Computed properties of Cu5PdAu6In4 (Fmmm)

Cu5PdAu6In4 was modelled from Pd3Au3In2 (Pmmm) by replacing 83.3% of the Pd by Cu in an ordered pattern.

Method
The geometry is from r2SCAN (VASP, 500 eV cutoff) under symmetry constraints. Values from PBEsol (VASP) and the machine-learned potential PET-OMAD-S follow a separate relaxation.

Computing times, on virtual CPUs of a shared Intel Xeon server
Method | k-points | One run
r2SCAN (VASP) | 5×5×5 | not given
r2SCAN (GPAW) | 5×5×5 | 39 min on 8 CPUs
PBEsol (VASP) | 5×5×5 | not given
PET-OMAD-S | n/a | under 1 s on 1 CPU
One run is the wall time to compute the 16-atom cell from scratch, at fixed geometry with those k-points, plus any analysis of its bands, orbitals and charges, which differs between methods.

In a related crystal, the density of states within 0.4 eV of E_F still moved on a denser k-mesh. The density of states is a broadened average over interpolated bands, and can be 20% or more from the value at the Fermi level itself.

Properties
Property | Method and value
Formation energy (eV/atom) | r2SCAN gives −0.133, PBEsol gives −0.129, PET-OMAD-S gives −0.119
Volume per atom (Å³) | r2SCAN gives 16.42, PBEsol gives 16.01, PET-OMAD-S gives 16.00
Bulk modulus (GPa) | PET-OMAD-S gives 125
Density of states within 0.4 eV of E_F (states/eV per atom) | r2SCAN gives 0.33, PBEsol gives 0.34

It has no band gap in r2SCAN.

Stability
At 0 K, PET-OMAD-S finds no imaginary vibration in a supercell of 64 atoms. Its r2SCAN energy of mixing from Pd3Au3In2 and Cu3Au3In2 in the Pmmm structure is +4 meV/atom.

Structure
Orthorhombic, Fmmm (No. 69), with a = 8.029 Å, b = 8.184 Å, c = 15.989 Å
Cu 4a (0, 0, 0), 8i (0, 0, 0.2463), 8e (1/4, 1/4, 0)
Pd 4b (0, 0, 1/2)
In 16n (0.259, 0, 0.1223)
Au 8f (1/4, 1/4, 1/4), 16m (0, 0.238, 0.1177)